Relaxed structures: SbTe

In SbTe, one Sb atom in 18 (site 1 of 3) was replaced by Co or Cd. All runs used one cell of 36 atoms, in which the atoms and the lattice relaxed.

SbTe (P-3m1), relaxed in rev-vdW-DF2 (VASP):
{"group": "P-3m1", "cell": {"a": 4.34, "c": 23.668}, "sites": [["Sb", "2c", 0, 0, 0.1267], ["Sb", "2d", "1/3", "2/3", 0.4669], ["Sb", "2d", "1/3", "2/3", 0.7073], ["Te", "2c", 0, 0, 0.3656], ["Te", "2d", "1/3", "2/3", 0.2101], ["Te", "2d", "1/3", "2/3", 0.9458]]}

Co substituting for Sb (site 1 of 3) in SbTe (P-3m1), 1 in 18, spin-polarized, relaxed in rev-vdW-DF2 (VASP):
{"group": "P31m", "cell": {"a": 7.437, "c": 23.584}, "sites": [["Co", "1a", 0, 0, 0.1331], ["Sb", "1a", 0, 0, 0.8804], ["Sb", "2b", "1/3", "2/3", 0.1251], ["Sb", "2b", "1/3", "2/3", 0.8765], ["Sb", "3c", 0, 0.3345, 0.5309], ["Sb", "3c", 0, 0.3359, 0.2865], ["Sb", "3c", 0, 0.6659, 0.4635], ["Sb", "3c", 0, 0.6666, 0.7088], ["Te", "1a", 0, 0, 0.3586], ["Te", "1a", 0, 0, 0.6346], ["Te", "2b", "1/3", "2/3", 0.3617], ["Te", "2b", "1/3", "2/3", 0.6344], ["Te", "3c", 0, 0.2809, 0.0664], ["Te", "3c", 0, 0.3341, 0.7925], ["Te", "3c", 0, 0.6632, 0.9514], ["Te", "3c", 0, 0.7039, 0.1993]]}

Cd substituting for Sb (site 1 of 3) in SbTe (P-3m1), 1 in 18, relaxed in rev-vdW-DF2 (VASP):
{"group": "P31m", "cell": {"a": 7.479, "c": 23.747}, "sites": [["Cd", "1a", 0, 0, 0.1242], ["Sb", "1a", 0, 0, 0.875], ["Sb", "2b", "1/3", "2/3", 0.1265], ["Sb", "2b", "1/3", "2/3", 0.874], ["Sb", "3c", 0, 0.3341, 0.5323], ["Sb", "3c", 0, 0.3346, 0.2913], ["Sb", "3c", 0, 0.6668, 0.4658], ["Sb", "3c", 0, 0.6671, 0.7074], ["Te", "1a", 0, 0, 0.3644], ["Te", "1a", 0, 0, 0.6341], ["Te", "2b", "1/3", "2/3", 0.3657], ["Te", "2b", "1/3", "2/3", 0.6339], ["Te", "3c", 0, 0.3346, 0.79], ["Te", "3c", 0, 0.3358, 0.0571], ["Te", "3c", 0, 0.6692, 0.947], ["Te", "3c", 0, 0.675, 0.21]]}

Cd substituting for Sb (site 1 of 3) in SbTe (P-3m1), 1 in 18, relaxed in r2SCAN+rVV10 (VASP):
{"group": "P31m", "cell": {"a": 7.434, "c": 24.053}, "sites": [["Cd", "1a", 0, 0, 0.1264], ["Sb", "1a", 0, 0, 0.8725], ["Sb", "2b", "1/3", "2/3", 0.1291], ["Sb", "2b", "1/3", "2/3", 0.8714], ["Sb", "3c", 0, 0.3338, 0.5308], ["Sb", "3c", 0, 0.334, 0.2915], ["Sb", "3c", 0, 0.6667, 0.4662], ["Sb", "3c", 0, 0.6668, 0.7074], ["Te", "1a", 0, 0, 0.3632], ["Te", "1a", 0, 0, 0.636], ["Te", "2b", "1/3", "2/3", 0.364], ["Te", "2b", "1/3", "2/3", 0.6357], ["Te", "3c", 0, 0.3339, 0.789], ["Te", "3c", 0, 0.3387, 0.0614], ["Te", "3c", 0, 0.6683, 0.9426], ["Te", "3c", 0, 0.6755, 0.2117]]}
